Relaxed structures: TaMoSi2C4

In TaMoSi2C4, one Ta atom in 4 was replaced by Cr, Nb or Sb. All runs used one cell of 32 atoms, in which the atoms and the lattice relaxed.

TaMoSi2C4 (P3m1), relaxed in PBEsol:
{"group": "P3m1", "cell": {"a": 3.134, "c": 11.009}, "sites": [["C", "1a", 0, 0, 0.2483], ["C", "1b", "1/3", "2/3", 0.7467], ["C", "1c", "2/3", "1/3", 0.5192], ["C", "1c", "2/3", "1/3", 0.972], ["Mo", "1c", "2/3", "1/3", 0.328], ["Si", "1b", "1/3", "2/3", 0.5716], ["Si", "1c", "2/3", "1/3", 0.7996], ["Ta", "1a", 0, 0, 0.0624]]}

Cr substituting for Ta in TaMoSi2C4 (P3m1), 1 in 4, spin-polarized, relaxed in PBEsol:
{"group": "P3m1", "cell": {"a": 6.234, "c": 10.906}, "sites": [["C", "1a", 0, 0, 0.5172], ["C", "1a", 0, 0, 0.9747], ["C", "1b", "1/3", "2/3", 0.2146], ["C", "1c", "2/3", "1/3", 0.7483], ["C", "3d", 0.0007, 0.5004, 0.5184], ["C", "3d", 0.0061, 0.5031, 0.9763], ["C", "3d", 0.1664, 0.3329, 0.7474], ["C", "3d", 0.3459, 0.173, 0.2562], ["Cr", "1b", "1/3", "2/3", 0.0491], ["Mo", "1a", 0, 0, 0.3246], ["Mo", "3d", 0.0248, 0.5124, 0.3255], ["Si", "1a", 0, 0, 0.8012], ["Si", "1c", "2/3", "1/3", 0.571], ["Si", "3d", 0.0009, 0.5004, 0.8021], ["Si", "3d", 0.1671, 0.3343, 0.571], ["Ta", "3d", 0.332, 0.166, 0.0668]]}

Cr substituting for Ta in TaMoSi2C4 (P3m1), 1 in 4, spin-polarized, relaxed in r2SCAN:
{"group": "P3m1", "cell": {"a": 6.28, "c": 10.915}, "sites": [["C", "1a", 0, 0, 0.5203], ["C", "1a", 0, 0, 0.9744], ["C", "1b", "1/3", "2/3", 0.2185], ["C", "1c", "2/3", "1/3", 0.7483], ["C", "3d", 0.0011, 0.5005, 0.5193], ["C", "3d", 0.1668, 0.3335, 0.7484], ["C", "3d", 0.3514, 0.1757, 0.2548], ["C", "3d", 0.5002, 0.0004, 0.977], ["Cr", "1b", "1/3", "2/3", 0.0453], ["Mo", "1a", 0, 0, 0.3232], ["Mo", "3d", 0.0237, 0.5118, 0.3249], ["Si", "1a", 0, 0, 0.8009], ["Si", "1c", "2/3", "1/3", 0.5714], ["Si", "3d", 0.0002, 0.5001, 0.8025], ["Si", "3d", 0.1667, 0.3334, 0.5714], ["Ta", "3d", 0.3311, 0.1655, 0.0651]]}

Nb substituting for Ta in TaMoSi2C4 (P3m1), 1 in 4, relaxed in PBEsol:
{"group": "P3m1", "cell": {"a": 6.264, "c": 11.015}, "sites": [["C", "1a", 0, 0, 0.5211], ["C", "1a", 0, 0, 0.9723], ["C", "1b", "1/3", "2/3", 0.2598], ["C", "1c", "2/3", "1/3", 0.7466], ["C", "3d", 0.0006, 0.5003, 0.5186], ["C", "3d", 0.0055, 0.5028, 0.9718], ["C", "3d", 0.1668, 0.3335, 0.7467], ["C", "3d", 0.3233, 0.1617, 0.2446], ["Mo", "1a", 0, 0, 0.3317], ["Mo", "3d", 0.5051, 0.0101, 0.3268], ["Nb", "1b", "1/3", "2/3", 0.0713], ["Si", "1a", 0, 0, 0.799], ["Si", "1c", "2/3", "1/3", 0.5711], ["Si", "3d", 0.0006, 0.5003, 0.7999], ["Si", "3d", 0.1669, 0.3337, 0.5718], ["Ta", "3d", 0.3361, 0.168, 0.0596]]}

Nb substituting for Ta in TaMoSi2C4 (P3m1), 1 in 4, relaxed in r2SCAN:
{"group": "P3m1", "cell": {"a": 6.293, "c": 11.034}, "sites": [["C", "1a", 0, 0, 0.5221], ["C", "1a", 0, 0, 0.973], ["C", "1b", "1/3", "2/3", 0.2601], ["C", "1c", "2/3", "1/3", 0.7471], ["C", "3d", 0.0007, 0.5003, 0.5197], ["C", "3d", 0.0049, 0.5024, 0.9718], ["C", "3d", 0.1667, 0.3334, 0.7472], ["C", "3d", 0.3219, 0.1609, 0.2434], ["Mo", "1a", 0, 0, 0.3317], ["Mo", "3d", 0.5057, 0.0113, 0.3259], ["Nb", "1b", "1/3", "2/3", 0.0706], ["Si", "1a", 0, 0, 0.7994], ["Si", "1c", "2/3", "1/3", 0.5713], ["Si", "3d", 0.0007, 0.5004, 0.8], ["Si", "3d", 0.1669, 0.3338, 0.5722], ["Ta", "3d", 0.3365, 0.1683, 0.0586]]}

Sb substituting for Ta in TaMoSi2C4 (P3m1), 1 in 4, relaxed in PBEsol:
{"group": "P3m1", "cell": {"a": 6.283, "c": 11.028}, "sites": [["C", "1a", 0, 0, 0.5193], ["C", "1a", 0, 0, 0.9773], ["C", "1b", "1/3", "2/3", 0.2325], ["C", "1c", "2/3", "1/3", 0.7447], ["C", "3d", 0.0012, 0.5006, 0.5209], ["C", "3d", 0.1661, 0.3323, 0.7477], ["C", "3d", 0.3466, 0.1733, 0.255], ["C", "3d", 0.5111, 0.0221, 0.9684], ["Mo", "1a", 0, 0, 0.3244], ["Mo", "3d", 0.0154, 0.5077, 0.3304], ["Sb", "1b", "1/3", "2/3", 0.0411], ["Si", "1a", 0, 0, 0.803], ["Si", "1c", "2/3", "1/3", 0.5703], ["Si", "3d", 0.166, 0.332, 0.5716], ["Si", "3d", 0.5011, 0.0021, 0.7971], ["Ta", "3d", 0.3337, 0.1669, 0.0687]]}

Sb substituting for Ta in TaMoSi2C4 (P3m1), 1 in 4, relaxed in r2SCAN:
{"group": "P3m1", "cell": {"a": 6.309, "c": 11.047}, "sites": [["C", "1a", 0, 0, 0.5206], ["C", "1a", 0, 0, 0.9773], ["C", "1b", "1/3", "2/3", 0.233], ["C", "1c", "2/3", "1/3", 0.7455], ["C", "3d", 0.001, 0.5005, 0.5219], ["C", "3d", 0.1662, 0.3325, 0.7481], ["C", "3d", 0.3465, 0.1733, 0.2536], ["C", "3d", 0.5096, 0.0191, 0.9688], ["Mo", "1a", 0, 0, 0.3227], ["Mo", "3d", 0.0148, 0.5074, 0.33], ["Sb", "1b", "1/3", "2/3", 0.0415], ["Si", "1a", 0, 0, 0.8028], ["Si", "1c", "2/3", "1/3", 0.5711], ["Si", "3d", 0.1659, 0.3317, 0.5718], ["Si", "3d", 0.5009, 0.0019, 0.7975], ["Ta", "3d", 0.3339, 0.167, 0.0675]]}
